Crystal record: Sc2Cu2GeSn (P3m1)

Sc2Cu2GeSn was built from Y2Cu2GeSn (P3m1) by replacing Y by Sc.

Method
We optimised the atoms and lattice with plane-wave r2SCAN in our DFT code, keeping the symmetry. For comparison we relaxed it with PBEsol (our DFT code).

Computing times, on virtual CPUs of a shared AMD EPYC server
Method | k-points | One run
r2SCAN (our DFT code) | 9×9×5 | 50 s on 1 CPU
PBEsol (our DFT code) | 9×9×5 | 32 s on 1 CPU
rMS-RPBEl (VASP) | 9×9×5 | not given
SCAN (GPAW) | 9×9×5 | not given
HSE06 (our DFT code) | 7×7×4 | 56 s on 2 CPUs
One run is the wall time to compute the 6-atom cell from scratch, at fixed geometry with those k-points, plus any analysis of its bands, orbitals and charges, which differs between methods.

The plasma energy is the unscreened one, from the bands' slopes on the Fermi surface, which was sampled on a fine grid of its own, and not on the k-mesh. It is not the plasmon's energy, which is shifted by transitions between bands. Among metals that have been measured, Drude fits to optical data mostly come within 10% of such values for simple and noble metals. They are up to about 40% lower for transition metals and their compounds, and lower still for strongly correlated ones. The mean over directions is a root mean square, and can be far from the value in any one direction: here the values in the basal plane and along c differ by a factor of up to 1.8. The product ρλ of resistivity and mean free path follows from the Fermi surface alone, which was sampled on a fine grid of its own, and not on the k-mesh. It assumes one mean free path λ for all electrons, and gives neither ρ nor λ by itself. The smaller it is, the less resistivity a thin film's or wire's surfaces add. As a guide to real films it is rough: among metals that have been measured, fits to resistivity against thickness match it for some, and are larger for most, at times tenfold. The mean over directions is a harmonic one, and can be far from the value in any one direction: here the values in the basal plane and along c differ by a factor of up to 2.4.

Properties
Method | Formation energy (eV/atom) | Volume per atom (Å³) | Drude plasma energy (mean over directions), in eV | Resistivity times mean free path, ρλ (mean over directions), in 10⁻¹⁶ Ω m²
r2SCAN | −0.639 | 17.70 | 1.88 | 63.0
PBEsol | −0.635 | 17.23 | 2.14 | 49.9

It has no band gap in r2SCAN, and the states at the Fermi level are mainly Sc d. It has none in HSE06 either. With a finer grid through the Fermi surface, r2SCAN gives a Drude plasma energy (mean over directions) of 1.92 eV.

Stability
At 0 K, r2SCAN finds no imaginary vibration in a supercell of 192 atoms.

Structure
The crystal is trigonal, P3m1 (No. 156), with a = 4.259 Å, c = 6.761 Å. Its sites are Cu 1b (1/3, 2/3, 0.186), 1c (2/3, 1/3, 0.659); Ge 1c (2/3, 1/3, 0.276); Sc 1a (0, 0, 0.009), 1a (0, 0, 0.488); Sn 1b (1/3, 2/3, 0.772).